Sc3Co5B2 (P4/mbm)

The starting structure is that of Sc3Rh5B2 (P4/mbm), with Rh replaced by Co.

VASP relaxed the atoms and the lattice in PBE, with PBE PAW potentials (B, Sc_sv, Co), a 520 eV cutoff, Gaussian smearing of 0.1 eV and 3×3×9 k-points along the computed cell's own vectors. The spins are collinear and spin–orbit coupling is left out, so no moment has an orbital part. An atom's moment is the part within a sphere round it, so the atoms' moments needn't add up to the cell's.

Computing times, on virtual CPUs of a shared server
Method | k-points | Work | Runs | Total CPU time
PBE (VASP) | 3×3×9 | 1 cell of 20 atoms, relaxed | 4 | 80 min
A total includes any relaxation, mostly from another method's geometry, and further runs for band edges, spin states, other properties or references, whose cells and meshes can differ.

The PBE formation energy is against the pure elements, each relaxed by the same method, and has no fitted corrections. In a test on known compounds, such values lay typically 0.05 eV per atom from measured enthalpies, and over 0.18 in one case of ten. It doesn't show whether the crystal is stable against other compounds.

The crystal is tetragonal (P4/mbm). Its 20-atom cell in JSON:
{"lattice_angstrom": [[8.961, 0.0, 0.0], [0.0, 8.961, 0.0], [0.0, 0.0, 2.9944]], "species": ["B", "B", "B", "B", "Sc", "Sc", "Sc", "Sc", "Sc", "Sc", "Co", "Co", "Co", "Co", "Co", "Co", "Co", "Co", "Co", "Co"], "fractional": [[0.1184, 0.6184, 0.0], [0.3816, 0.1184, 0.0], [0.6184, 0.8816, 0.0], [0.8816, 0.3816, 0.0], [0.3243, 0.8243, 0.0], [0.1757, 0.3243, 0.0], [0.8243, 0.6757, 0.0], [0.6757, 0.1757, 0.0], [0.0, 0.0, 0.0], [0.5, 0.5, 0.0], [0.2314, 0.0701, 0.5], [0.9299, 0.2314, 0.5], [0.0701, 0.7686, 0.5], [0.7686, 0.9299, 0.5], [0.7314, 0.4299, 0.5], [0.2686, 0.5701, 0.5], [0.5701, 0.7314, 0.5], [0.4299, 0.2686, 0.5], [0.0, 0.5, 0.5], [0.5, 0.0, 0.5]]}

Spin moments in μB, in the same order of atoms:
PBE: 0.00 0.00 0.00 0.00 0.00 0.00 0.00 0.00 0.00 0.00 0.00 0.00 0.00 0.00 0.00 0.00 0.00 0.00 0.00 0.00

Property | Method and value
Net spin moment of the 20-atom cell | PBE gives 0.00 μB
Formation energy | PBE gives −0.506 eV/atom
Volume | PBE gives 12.02 Å³ per atom

In PBE the state given has no atom with a moment of 0.1 μB or more, and no gap or one of under 0.1 eV. Its spins started with sizes of 2.5 μB on Co. The crystal was first relaxed from a start with parallel spins, and two other patterns of signs were then tried at that geometry. Both ended with much the same moments as the first. An order that wasn't tried may lie lower. The relaxation kept the symmetry of the atoms and their starting spins. Any distortions of under 0.02 Å were then averaged out.